Relaxed structures: PbAl2HfO6

Hydrostatic pressure was applied to PbAl2HfO6. The atoms and the lattice relaxed at each pressure.

PbAl2HfO6 (I-42m), unstable to distortion according to a learned potential, relaxed in PBEsol (GPAW):
{"group": "I-42m", "cell": {"a": 5.219, "c": 7.586}, "sites": [["Al", "4d", 0, 0.5, 0.25], ["Hf", "2a", 0, 0, 0], ["O", "4c", 0, 0.5, 0], ["O", "8i", 0.1817, 0.1817, 0.7853], ["Pb", "2b", 0, 0, 0.5]]}

PbAl2HfO6 (I-42m), at 5 GPa, relaxed in PBEsol (GPAW):
{"group": "I-42m", "cell": {"a": 5.167, "c": 7.555}, "sites": [["Al", "4d", 0, 0.5, 0.25], ["Hf", "2a", 0, 0, 0], ["O", "4c", 0, 0.5, 0], ["O", "8i", 0.1822, 0.1822, 0.7845], ["Pb", "2b", 0, 0, 0.5]]}

PbAl2HfO6 (I-42m), at 10 GPa, relaxed in PBEsol (GPAW):
{"group": "I-42m", "cell": {"a": 5.122, "c": 7.524}, "sites": [["Al", "4d", 0, 0.5, 0.25], ["Hf", "2a", 0, 0, 0], ["O", "4c", 0, 0.5, 0], ["O", "8i", 0.1827, 0.1827, 0.7838], ["Pb", "2b", 0, 0, 0.5]]}

PbAl2HfO6 (I-42m), at 20 GPa, relaxed in PBEsol (GPAW):
{"group": "I-42m", "cell": {"a": 5.047, "c": 7.46}, "sites": [["Al", "4d", 0, 0.5, 0.25], ["Hf", "2a", 0, 0, 0], ["O", "4c", 0, 0.5, 0], ["O", "8i", 0.1834, 0.1834, 0.7826], ["Pb", "2b", 0, 0, 0.5]]}
